Relaxed structures: GeSi9

In GeSi9, one Si atom in 36 (site 4 of 9) was replaced by Mg, Al or P. All runs used one cell of 40 atoms, in which the atoms and the lattice relaxed.

Mg substituting for Si (site 4 of 9) in GeSi9 (R3m), 1 in 36, spin-polarized, relaxed in PBEsol:
{"group": "R3m", "cell": {"a": 7.724, "c": 47.715}, "sites": [["Ge", "3a", 0, 0, 0.0495], ["Ge", "9b", 0.0059, 0.503, 0.0514], ["Mg", "3a", 0, 0, 0.647], ["Si", "3a", 0, 0, 0.2006], ["Si", "3a", 0, 0, 0.25], ["Si", "3a", 0, 0, 0.4042], ["Si", "3a", 0, 0, 0.453], ["Si", "3a", 0, 0, 0.5942], ["Si", "3a", 0, 0, 0.7987], ["Si", "3a", 0, 0, 0.8477], ["Si", "3a", 0, 0, 0.9993], ["Si", "9b", 0.0006, 0.5003, 0.5993], ["Si", "9b", 0.0011, 0.5006, 0.649], ["Si", "9b", 0.0013, 0.5007, 0.8506], ["Si", "9b", 0.0027, 0.5013, 0.8012], ["Si", "9b", 0.023, 0.5115, 0.0017], ["Si", "9b", 0.1678, 0.3356, 0.7837], ["Si", "9b", 0.1678, 0.3356, 0.7344], ["Si", "9b", 0.1684, 0.3368, 0.5816], ["Si", "9b", 0.1696, 0.3393, 0.5323]]}

Al substituting for Si (site 4 of 9) in GeSi9 (R3m), 1 in 36, spin-polarized, relaxed in PBEsol:
{"group": "R3m", "cell": {"a": 7.725, "c": 47.418}, "sites": [["Al", "3a", 0, 0, 0.6487], ["Ge", "3a", 0, 0, 0.0496], ["Ge", "9b", 0.0033, 0.5017, 0.0503], ["Si", "3a", 0, 0, 0.2004], ["Si", "3a", 0, 0, 0.2501], ["Si", "3a", 0, 0, 0.4025], ["Si", "3a", 0, 0, 0.4517], ["Si", "3a", 0, 0, 0.5977], ["Si", "3a", 0, 0, 0.7996], ["Si", "3a", 0, 0, 0.8491], ["Si", "3a", 0, 0, 0.999], ["Si", "9b", 0.0005, 0.5003, 0.5996], ["Si", "9b", 0.0007, 0.5004, 0.8504], ["Si", "9b", 0.0014, 0.5007, 0.8007], ["Si", "9b", 0.0064, 0.5032, 0], ["Si", "9b", 0.167, 0.3341, 0.7342], ["Si", "9b", 0.1672, 0.3344, 0.7837], ["Si", "9b", 0.1673, 0.3345, 0.5825], ["Si", "9b", 0.1674, 0.3349, 0.9828], ["Si", "9b", 0.1681, 0.3363, 0.5329]]}

P substituting for Si (site 4 of 9) in GeSi9 (R3m), 1 in 36, relaxed in PBEsol:
{"group": "R3m", "cell": {"a": 7.719, "c": 46.869}, "sites": [["Ge", "3a", 0, 0, 0.0502], ["Ge", "9b", 0.1682, 0.3364, 0.3831], ["P", "3a", 0, 0, 0.6497], ["Si", "3a", 0, 0, 0.1996], ["Si", "3a", 0, 0, 0.2497], ["Si", "3a", 0, 0, 0.3995], ["Si", "3a", 0, 0, 0.4498], ["Si", "3a", 0, 0, 0.6003], ["Si", "3a", 0, 0, 0.801], ["Si", "3a", 0, 0, 0.8513], ["Si", "3a", 0, 0, 0.9992], ["Si", "9b", 0.0005, 0.5003, 0.2505], ["Si", "9b", 0.0008, 0.5004, 0.4509], ["Si", "9b", 0.0015, 0.5007, 0.9987], ["Si", "9b", 0.0022, 0.5011, 0.2003], ["Si", "9b", 0.0029, 0.5014, 0.6491], ["Si", "9b", 0.1667, 0.3334, 0.7343], ["Si", "9b", 0.1669, 0.3339, 0.1836], ["Si", "9b", 0.1671, 0.3343, 0.9326], ["Si", "9b", 0.1672, 0.3345, 0.1335]]}
